Relaxed structures: ZrTiNi2Ge2

Films of ZrTiNi2Ge2 with (11-20) faces were cut to different thicknesses. Each has the bulk's composition, and bare surfaces. Indices refer to the conventional cell of the ordered crystal (R3m). On the cubic axes of the simpler crystal in which Ti and Zr aren't told apart, (11-20) is of the type {110}. The in-plane lattice was held at the bulk's, and all atoms relaxed.

The (11-20) surface of ZrTiNi2Ge2 (R3m), 4.0 Å film, relaxed in r2SCAN:
12
Lattice="7.0515 0.0004 0 -2.3321 6.6247 0 0 0 15.0165" pbc="T T F"
Ge 1.134 1.684 6.474
Ni 3.518 2.524 6.512
Ge 3.575 4.953 6.472
Ni -1.209 5.805 6.543
Zr 1.261 6.57 6.586
Ti -1.159 3.308 6.758
Ti -2.325 6.621 8.259
Zr 2.427 3.258 8.431
Ge 4.741 1.64 8.544
Ni -0.043 2.492 8.474
Ge -0.032 4.997 8.543
Ni 2.352 5.836 8.505

The (11-20) surface of ZrTiNi2Ge2 (R3m), 4.0 Å film, relaxed in PBEsol:
12
Lattice="7.012 -0.0001 0 -2.3195 6.5891 0 0 0 15.0165" pbc="T T F"
Ge 1.136 1.666 6.486
Ni 3.496 2.509 6.507
Ge 3.556 4.927 6.489
Ni -1.195 5.77 6.544
Zr 1.248 6.538 6.585
Ti 5.849 3.298 6.756
Ti 7.009 0.004 8.26
Zr 2.408 3.244 8.432
Ge 4.716 1.633 8.527
Ni -0.035 2.475 8.473
Ge -0.024 4.961 8.53
Ni 2.337 5.804 8.51

The (11-20) surface of ZrTiNi2Ge2 (R3m), 4.0 Å film, relaxed in r2SCAN+rVV10:
12
Lattice="7.0318 0.0004 0 -2.3256 6.6064 0 0 0 15.0165" pbc="T T F"
Ge 1.13 1.681 6.473
Ni 3.507 2.517 6.511
Ge 3.566 4.938 6.473
Ni -1.206 5.79 6.54
Zr 1.259 6.551 6.581
Ti -1.154 3.298 6.754
Ti -2.317 6.601 8.263
Zr 2.421 3.248 8.435
Ge 4.729 1.634 8.543
Ni -0.044 2.487 8.477
Ge -0.033 4.984 8.543
Ni 2.344 5.82 8.505

The (11-20) surface of ZrTiNi2Ge2 (R3m), 6.0 Å film, relaxed in r2SCAN:
18
Lattice="7.0515 0.0004 0 -2.3321 6.6247 0 0 0 17.033" pbc="T T F"
Zr 1.229 6.597 6.423
Ge 1.197 1.6 6.516
Ge 3.646 4.932 6.517
Ni 3.566 2.496 6.554
Ti 5.856 3.333 6.601
Ni -1.191 5.796 6.625
Ti 7.011 0.032 8.516
Ge 4.704 1.648 8.516
Ni -0.115 2.516 8.516
Zr 2.32 3.324 8.516
Ge -0.013 5.003 8.516
Ni 2.333 5.877 8.516
Ti 5.856 3.333 10.432
Ni -1.191 5.796 10.408
Ge 1.197 1.6 10.517
Ni 3.566 2.496 10.479
Ge 3.646 4.932 10.516
Zr 1.229 6.597 10.61

The (11-20) surface of ZrTiNi2Ge2 (R3m), 6.0 Å film, relaxed in PBEsol:
18
Lattice="7.012 -0.0001 0 -2.3195 6.5891 0 0 0 17.033" pbc="T T F"
Zr 1.224 6.558 6.428
Ge 1.207 1.582 6.544
Ge 3.628 4.902 6.536
Ni 3.539 2.482 6.553
Ti 5.817 3.319 6.61
Ni -1.183 5.766 6.622
Ti 6.968 0.032 8.516
Ge 4.666 1.647 8.516
Ni -0.109 2.498 8.516
Zr 2.305 3.314 8.516
Ge -0.019 4.98 8.516
Ni 2.319 5.845 8.516
Ti 5.817 3.319 10.423
Ni -1.183 5.766 10.411
Ge 1.207 1.582 10.489
Ni 3.539 2.482 10.48
Ge 3.628 4.902 10.497
Zr 1.224 6.558 10.605

The (11-20) surface of ZrTiNi2Ge2 (R3m), 6.0 Å film, relaxed in r2SCAN+rVV10:
18
Lattice="7.0318 0.0004 0 -2.3256 6.6064 0 0 0 17.033" pbc="T T F"
Zr 1.227 6.577 6.422
Ge 1.189 1.599 6.515
Ge 3.639 4.916 6.526
Ni 3.555 2.489 6.554
Ti 5.847 3.319 6.597
Ni -1.187 5.781 6.626
Ti 6.991 0.035 8.516
Ge 4.687 1.645 8.516
Ni -0.117 2.51 8.516
Zr 2.311 3.314 8.516
Ge -0.015 4.991 8.516
Ni 2.326 5.86 8.516
Ti 5.847 3.319 10.436
Ni -1.187 5.781 10.407
Ge 1.189 1.599 10.518
Ni 3.555 2.489 10.479
Ge 3.639 4.916 10.507
Zr 1.227 6.577 10.611

The (11-20) surface of ZrTiNi2Ge2 (R3m), 8.1 Å film, relaxed in r2SCAN:
24
Lattice="7.0515 0.0004 0 -2.3321 6.6247 0 0 0 19.0495" pbc="T T F"
Zr 1.237 6.586 6.43
Ge 1.194 1.602 6.516
Ge 3.666 4.918 6.521
Ni 3.57 2.494 6.55
Ti -1.161 3.311 6.595
Ni -1.189 5.796 6.631
Ti 7.011 0.03 8.52
Ge 4.72 1.67 8.49
Ni -0.083 2.498 8.521
Zr 2.327 3.328 8.512
Ge -0.043 4.978 8.505
Ni 2.376 5.852 8.482
Zr 3.493 0.015 10.538
Ge 1.123 1.665 10.544
Ti 5.845 3.342 10.529
Ni -1.249 5.811 10.529
Ni 3.542 2.54 10.567
Ge 3.554 4.983 10.559
Ni -0.023 2.483 12.419
Ge 4.832 1.605 12.529
Ge 0.028 4.915 12.533
Ni 2.404 5.806 12.499
Ti -2.327 6.624 12.454
Zr 2.403 3.273 12.619

The (11-20) surface of ZrTiNi2Ge2 (R3m), 8.1 Å film, relaxed in PBEsol:
24
Lattice="7.012 -0.0001 0 -2.3195 6.5891 0 0 0 19.0495" pbc="T T F"
Zr 1.227 6.548 6.443
Ge 1.2 1.587 6.545
Ge 3.646 4.889 6.541
Ni 3.545 2.478 6.557
Ti -1.161 3.301 6.607
Ni -1.18 5.764 6.636
Ti 6.973 0.028 8.529
Ge 4.688 1.665 8.497
Ni -0.079 2.484 8.521
Zr 2.313 3.312 8.519
Ge -0.044 4.952 8.516
Ni 2.361 5.821 8.487
Zr 3.473 0.017 10.53
Ge 1.116 1.658 10.533
Ti 5.813 3.323 10.521
Ni -1.239 5.778 10.528
Ni 3.521 2.526 10.562
Ge 3.529 4.96 10.552
Ti -0.001 0.006 12.442
Ni -0.02 2.47 12.413
Ge 4.806 1.594 12.509
Ge 0.04 4.882 12.504
Ni 2.385 5.773 12.492
Zr 2.387 3.253 12.606

The (11-20) surface of ZrTiNi2Ge2 (R3m), 8.1 Å film, relaxed in r2SCAN+rVV10:
24
Lattice="7.0318 0.0004 0 -2.3256 6.6064 0 0 0 19.0495" pbc="T T F"
Zr 1.235 6.566 6.43
Ge 1.189 1.6 6.521
Ge 3.659 4.901 6.531
Ni 3.56 2.486 6.553
Ti -1.152 3.298 6.594
Ni -1.185 5.781 6.632
Ti 6.991 0.031 8.523
Ge 4.705 1.667 8.492
Ni -0.084 2.492 8.525
Zr 2.319 3.318 8.516
Ge -0.045 4.965 8.507
Ni 2.368 5.837 8.484
Zr 3.482 0.015 10.534
Ge 1.118 1.662 10.542
Ti 5.828 3.335 10.526
Ni -1.247 5.795 10.525
Ni 3.531 2.533 10.565
Ge 3.542 4.97 10.557
Ni -0.022 2.477 12.417
Ge 4.822 1.598 12.518
Ge 0.026 4.904 12.529
Ni 2.397 5.79 12.496
Ti -2.315 6.602 12.455
Zr 2.397 3.263 12.62
